Relaxed structures: Ge2Bi2Se5

In Ge2Bi2Se5, every Bi atom was replaced by Sc or Sb. Each began in the structure of Ge2Bi2Se5, and the atoms and the lattice relaxed within its symmetry.

Ge2Bi2Se5 (P-3m1), relaxed in LDA (GPAW):
{"group": "P-3m1", "cell": {"a": 4.006, "c": 15.761}, "sites": [["Bi", "2c", 0, 0, 0.3203], ["Ge", "2d", "1/3", "2/3", 0.9013], ["Se", "1a", 0, 0, 0], ["Se", "2d", "1/3", "2/3", 0.1956], ["Se", "2d", "1/3", "2/3", 0.5774]]}

Ge2Sc2Se5 (P-3m1), relaxed in r2SCAN+rVV10 (VASP):
{"group": "P-3m1", "cell": {"a": 3.911, "c": 15.885}, "sites": [["Ge", "2d", "1/3", "2/3", 0.898], ["Sc", "2c", 0, 0, 0.3186], ["Se", "1a", 0, 0, 0], ["Se", "2d", "1/3", "2/3", 0.2065], ["Se", "2d", "1/3", "2/3", 0.5992]]}

Ge2Sb2Se5 (P-3m1), relaxed in LDA (GPAW):
{"group": "P-3m1", "cell": {"a": 3.945, "c": 15.61}, "sites": [["Ge", "2d", "1/3", "2/3", 0.8987], ["Sb", "2c", 0, 0, 0.3211], ["Se", "1a", 0, 0, 0], ["Se", "2d", "1/3", "2/3", 0.2007], ["Se", "2d", "1/3", "2/3", 0.5788]]}
